Relaxed structures: MnZnO2

Biaxial strain was applied to MnZnO2 in the (0001) plane. Positive strain is tensile. The atoms and the rest of the lattice relaxed, so that the only stress is the imposed one.

MnZnO2 (P3m1), spin-polarized, relaxed in PBEsol (VASP):
{"group": "P3m1", "cell": {"a": 3.29, "c": 5.328}, "sites": [["Mn", "1a", 0, 0, 0.5047], ["O", "1a", 0, 0, 0.8846], ["O", "1c", "2/3", "1/3", 0.3712], ["Zn", "1c", "2/3", "1/3", 0.0002]]}

MnZnO2 (P3m1), -3% biaxial strain in the (0001) plane, spin-polarized, relaxed in PBEsol (VASP):
{"group": "P3m1", "cell": {"a": 3.191, "c": 5.502}, "sites": [["Mn", "1a", 0, 0, 0.5139], ["O", "1a", 0, 0, 0.8774], ["O", "1c", "2/3", "1/3", 0.3624], ["Zn", "1c", "2/3", "1/3", 0.007]]}

MnZnO2 (P3m1), -1.5% biaxial strain in the (0001) plane, spin-polarized, relaxed in PBEsol (VASP):
{"group": "P3m1", "cell": {"a": 3.24, "c": 5.418}, "sites": [["Mn", "1a", 0, 0, 0.5096], ["O", "1a", 0, 0, 0.8809], ["O", "1c", "2/3", "1/3", 0.3665], ["Zn", "1c", "2/3", "1/3", 0.0036]]}

MnZnO2 (P3m1), +1.5% biaxial strain in the (0001) plane, spin-polarized, relaxed in PBEsol (VASP):
{"group": "P3m1", "cell": {"a": 3.339, "c": 5.23}, "sites": [["Mn", "1a", 0, 0, 0.4991], ["O", "1a", 0, 0, 0.8884], ["O", "1c", "2/3", "1/3", 0.3765], ["Zn", "1c", "2/3", "1/3", 0.9965]]}

MnZnO2 (P3m1), +3% biaxial strain in the (0001) plane, spin-polarized, relaxed in PBEsol (VASP):
{"group": "P3m1", "cell": {"a": 3.388, "c": 5.127}, "sites": [["Mn", "1a", 0, 0, 0.4932], ["O", "1a", 0, 0, 0.8923], ["O", "1c", "2/3", "1/3", 0.3823], ["Zn", "1c", "2/3", "1/3", 0.9928]]}

MnZnO2 (P3m1), +3% biaxial strain in the (0001) plane, other dimensions held, spin-polarized, relaxed in PBEsol (VASP):
{"group": "P3m1", "cell": {"a": 3.388, "c": 5.328}, "sites": [["Mn", "1a", 0, 0, 0.4991], ["O", "1a", 0, 0, 0.8868], ["O", "1c", "2/3", "1/3", 0.3764], ["Zn", "1c", "2/3", "1/3", 0.9983]]}
